Relaxed structures: RuIr3

In RuIr3, every Ir atom was replaced by Cu, Zn or Rh. Each began in the structure of RuIr3, and the atoms and the lattice relaxed within its symmetry.

RuIr3 (Pmmm), relaxed in optB86b-vdW (VASP):
{"group": "Pmmm", "cell": {"a": 2.714, "b": 3.842, "c": 5.43}, "sites": [["Ir", "1c", 0, 0, 0.5], ["Ir", "2t", 0.5, 0.5, 0.2466], ["Ru", "1a", 0, 0, 0]]}

RuIr3 (Pmmm), relaxed in TM (VASP):
{"group": "Pmmm", "cell": {"a": 2.699, "b": 3.823, "c": 5.401}, "sites": [["Ir", "1c", 0, 0, 0.5], ["Ir", "2t", 0.5, 0.5, 0.2477], ["Ru", "1a", 0, 0, 0]]}

RuCu3 (Pmmm), relaxed in r2SCAN (our DFT code):
{"group": "Pmmm", "cell": {"a": 2.486, "b": 3.718, "c": 5.252}, "sites": [["Cu", "1c", 0, 0, 0.5], ["Cu", "2t", 0.5, 0.5, 0.2576], ["Ru", "1a", 0, 0, 0]]}

RuCu3 (Pmmm), relaxed in PBEsol (our DFT code):
{"group": "Pmmm", "cell": {"a": 2.484, "b": 3.686, "c": 5.234}, "sites": [["Cu", "1c", 0, 0, 0.5], ["Cu", "2t", 0.5, 0.5, 0.2574], ["Ru", "1a", 0, 0, 0]]}

RuCu3 (Pmmm), relaxed in optB86b-vdW (VASP):
{"group": "Pmmm", "cell": {"a": 2.496, "b": 3.732, "c": 5.277}, "sites": [["Cu", "1c", 0, 0, 0.5], ["Cu", "2t", 0.5, 0.5, 0.2567], ["Ru", "1a", 0, 0, 0]]}

RuCu3 (Pmmm), relaxed in TM (VASP):
{"group": "Pmmm", "cell": {"a": 2.507, "b": 3.643, "c": 5.258}, "sites": [["Cu", "1c", 0, 0, 0.5], ["Cu", "2t", 0.5, 0.5, 0.2597], ["Ru", "1a", 0, 0, 0]]}

RuCu3 (Pmmm), relaxed in LDA (SIESTA):
{"group": "Pmmm", "cell": {"a": 2.465, "b": 3.629, "c": 5.188}, "sites": [["Cu", "1c", 0, 0, 0.5], ["Cu", "2t", 0.5, 0.5, 0.2595], ["Ru", "1a", 0, 0, 0]]}

RuZn3 (Pmmm), relaxed in PBEsol (our DFT code):
{"group": "Pmmm", "cell": {"a": 2.658, "b": 3.839, "c": 5.302}, "sites": [["Ru", "1a", 0, 0, 0], ["Zn", "1c", 0, 0, 0.5], ["Zn", "2t", 0.5, 0.5, 0.2408]]}

RuZn3 (Pmmm), relaxed in optB86b-vdW (VASP):
{"group": "Pmmm", "cell": {"a": 2.68, "b": 3.889, "c": 5.342}, "sites": [["Ru", "1a", 0, 0, 0], ["Zn", "1c", 0, 0, 0.5], ["Zn", "2t", 0.5, 0.5, 0.2402]]}

RuZn3 (Pmmm), relaxed in LDA (SIESTA):
{"group": "Pmmm", "cell": {"a": 2.612, "b": 3.784, "c": 5.232}, "sites": [["Ru", "1a", 0, 0, 0], ["Zn", "1c", 0, 0, 0.5], ["Zn", "2t", 0.5, 0.5, 0.2461]]}

RuRh3 (Pmmm), relaxed in optB86b-vdW (VASP):
{"group": "Pmmm", "cell": {"a": 2.681, "b": 3.801, "c": 5.367}, "sites": [["Rh", "1c", 0, 0, 0.5], ["Rh", "2t", 0.5, 0.5, 0.2462], ["Ru", "1a", 0, 0, 0]]}

RuRh3 (Pmmm), relaxed in TM (VASP):
{"group": "Pmmm", "cell": {"a": 2.681, "b": 3.802, "c": 5.366}, "sites": [["Rh", "1c", 0, 0, 0.5], ["Rh", "2t", 0.5, 0.5, 0.2467], ["Ru", "1a", 0, 0, 0]]}

RuCu3 (Pmmm), held on the lattice of RuIr3, relaxed in r2SCAN (our DFT code):
{"group": "Pmmm", "cell": {"a": 2.705, "b": 3.83, "c": 5.412}, "sites": [["Cu", "1c", 0, 0, 0.5], ["Cu", "2t", 0.5, 0.5, 0.2464], ["Ru", "1a", 0, 0, 0]]}

RuCu3 (Pmmm), held on the lattice of RuIr3, relaxed in PBEsol (our DFT code):
{"group": "Pmmm", "cell": {"a": 2.695, "b": 3.815, "c": 5.392}, "sites": [["Cu", "1c", 0, 0, 0.5], ["Cu", "2t", 0.5, 0.5, 0.2466], ["Ru", "1a", 0, 0, 0]]}

RuCu3 (Pmmm), held on the lattice of RuIr3, relaxed in optB86b-vdW (VASP):
{"group": "Pmmm", "cell": {"a": 2.714, "b": 3.842, "c": 5.43}, "sites": [["Cu", "1c", 0, 0, 0.5], ["Cu", "2t", 0.5, 0.5, 0.2462], ["Ru", "1a", 0, 0, 0]]}

RuCu3 (Pmmm), held on the lattice of RuIr3, relaxed in LDA (SIESTA):
{"group": "Pmmm", "cell": {"a": 2.683, "b": 3.794, "c": 5.365}, "sites": [["Cu", "1c", 0, 0, 0.5], ["Cu", "2t", 0.5, 0.5, 0.2497], ["Ru", "1a", 0, 0, 0]]}
